Relaxed structures: BaPtSi

In BaPtSi, one Pt atom in 8 was replaced by Fe or Au. All runs used one cell of 24 atoms, in which the atoms and the lattice relaxed.

BaPtSi (P213), relaxed in PBE (Quantum ESPRESSO):
{"group": "P2_13", "cell": {"a": 6.706}, "sites": [["Ba", "4a", 0.1155, 0.3845, 0.6155], ["Pt", "4a", 0.156, 0.156, 0.156], ["Si", "4a", 0.0963, 0.9037, 0.4037]]}

Fe substituting for Pt in BaPtSi (P213), 1 in 8, spin-polarized, relaxed in PBE (Quantum ESPRESSO):
{"group": "R3", "cell": {"a": 9.47, "c": 23.206}, "sites": [["Ba", "3a", 0, 0, 0.4421], ["Ba", "3a", 0, 0, 0.9426], ["Ba", "9b", 0.0888, 0.6795, 0.8528], ["Ba", "9b", 0.0904, 0.6801, 0.3526], ["Fe", "3a", 0, 0, 0.0792], ["Pt", "3a", 0, 0, 0.5778], ["Pt", "9b", 0.1025, 0.3965, 0.4736], ["Pt", "9b", 0.1042, 0.3956, 0.974], ["Si", "3a", 0, 0, 0.299], ["Si", "3a", 0, 0, 0.7974], ["Si", "9b", 0.0371, 0.2624, 0.0671], ["Si", "9b", 0.0381, 0.2692, 0.567]]}

Au substituting for Pt in BaPtSi (P213), 1 in 8, relaxed in PBE (Quantum ESPRESSO):
{"group": "R3", "cell": {"a": 9.496, "c": 23.335}, "sites": [["Au", "3a", 0, 0, 0.0781], ["Ba", "3a", 0, 0, 0.4421], ["Ba", "3a", 0, 0, 0.9396], ["Ba", "9b", 0.0857, 0.6773, 0.8531], ["Ba", "9b", 0.0882, 0.6767, 0.3529], ["Pt", "3a", 0, 0, 0.5782], ["Pt", "9b", 0.1045, 0.397, 0.9735], ["Pt", "9b", 0.1051, 0.3967, 0.4746], ["Si", "3a", 0, 0, 0.2973], ["Si", "3a", 0, 0, 0.7983], ["Si", "9b", 0.0386, 0.2693, 0.5675], ["Si", "9b", 0.0419, 0.2806, 0.0672]]}
